Relaxed structures: Ti2MnIr2NiAl2

In Ti2MnIr2NiAl2, every Ti atom was replaced by Sc, Zr, Nb or Hf. Each began in the structure of Ti2MnIr2NiAl2, and the atoms and the lattice relaxed within its symmetry.

Ti2MnIr2NiAl2 (P-4m2), relaxed in PBEsol:
{"group": "P-4m2", "cell": {"a": 4.195, "c": 6.003}, "sites": [["Al", "2g", 0, 0.5, 0.7497], ["Ir", "1b", 0.5, 0.5, 0], ["Ir", "1d", 0, 0, 0.5], ["Mn", "1a", 0, 0, 0], ["Ni", "1c", 0.5, 0.5, 0.5], ["Ti", "2g", 0, 0.5, 0.242]]}

Ti2MnIr2NiAl2 (P-4m2), relaxed in HSE06:
{"group": "P-4m2", "cell": {"a": 4.206, "c": 6.008}, "sites": [["Al", "2g", 0, 0.5, 0.7532], ["Ir", "1b", 0.5, 0.5, 0], ["Ir", "1d", 0, 0, 0.5], ["Mn", "1a", 0, 0, 0], ["Ni", "1c", 0.5, 0.5, 0.5], ["Ti", "2g", 0, 0.5, 0.2405]]}

Sc2MnIr2NiAl2 (P-4m2), spin-polarized, relaxed in r2SCAN (doubtful):
{"group": "P-4m2", "cell": {"a": 4.345, "c": 6.344}, "sites": [["Al", "2g", 0, 0.5, 0.7422], ["Ir", "1b", 0.5, 0.5, 0], ["Ir", "1d", 0, 0, 0.5], ["Mn", "1a", 0, 0, 0], ["Ni", "1c", 0.5, 0.5, 0.5], ["Sc", "2g", 0, 0.5, 0.2577]]}

Nb2MnIr2NiAl2 (P-4m2), relaxed in r2SCAN:
{"group": "P-4m2", "cell": {"a": 4.311, "c": 6.112}, "sites": [["Al", "2g", 0, 0.5, 0.7472], ["Ir", "1b", 0.5, 0.5, 0], ["Ir", "1d", 0, 0, 0.5], ["Mn", "1a", 0, 0, 0], ["Nb", "2g", 0, 0.5, 0.2495], ["Ni", "1c", 0.5, 0.5, 0.5]]}

Nb2MnIr2NiAl2 (P-4m2), relaxed in HSE06:
{"group": "P-4m2", "cell": {"a": 4.296, "c": 6.108}, "sites": [["Al", "2g", 0, 0.5, 0.748], ["Ir", "1b", 0.5, 0.5, 0], ["Ir", "1d", 0, 0, 0.5], ["Mn", "1a", 0, 0, 0], ["Nb", "2g", 0, 0.5, 0.2496], ["Ni", "1c", 0.5, 0.5, 0.5]]}

Hf2MnIr2NiAl2 (P-4m2), relaxed in PBEsol:
{"group": "P-4m2", "cell": {"a": 4.344, "c": 6.166}, "sites": [["Al", "2g", 0, 0.5, 0.7548], ["Hf", "2g", 0, 0.5, 0.2481], ["Ir", "1b", 0.5, 0.5, 0], ["Ir", "1d", 0, 0, 0.5], ["Mn", "1a", 0, 0, 0], ["Ni", "1c", 0.5, 0.5, 0.5]]}

Hf2MnIr2NiAl2 (P-4m2), held on the lattice of Ti2MnIr2NiAl2, relaxed in PBEsol:
{"group": "P-4m2", "cell": {"a": 4.195, "c": 6.003}, "sites": [["Al", "2g", 0, 0.5, 0.7538], ["Hf", "2g", 0, 0.5, 0.2481], ["Ir", "1b", 0.5, 0.5, 0], ["Ir", "1d", 0, 0, 0.5], ["Mn", "1a", 0, 0, 0], ["Ni", "1c", 0.5, 0.5, 0.5]]}

Hf2MnIr2NiAl2 (P-4m2), held on the lattice of Ti2MnIr2NiAl2, relaxed in r2SCAN:
{"group": "P-4m2", "cell": {"a": 4.213, "c": 6.024}, "sites": [["Al", "2g", 0, 0.5, 0.7556], ["Hf", "2g", 0, 0.5, 0.2481], ["Ir", "1b", 0.5, 0.5, 0], ["Ir", "1d", 0, 0, 0.5], ["Mn", "1a", 0, 0, 0], ["Ni", "1c", 0.5, 0.5, 0.5]]}

Hf2MnIr2NiAl2 (P-4m2), held on the lattice of Ti2MnIr2NiAl2, relaxed in HSE06:
{"group": "P-4m2", "cell": {"a": 4.205, "c": 6.01}, "sites": [["Al", "2g", 0, 0.5, 0.7591], ["Hf", "2g", 0, 0.5, 0.2477], ["Ir", "1b", 0.5, 0.5, 0], ["Ir", "1d", 0, 0, 0.5], ["Mn", "1a", 0, 0, 0], ["Ni", "1c", 0.5, 0.5, 0.5]]}
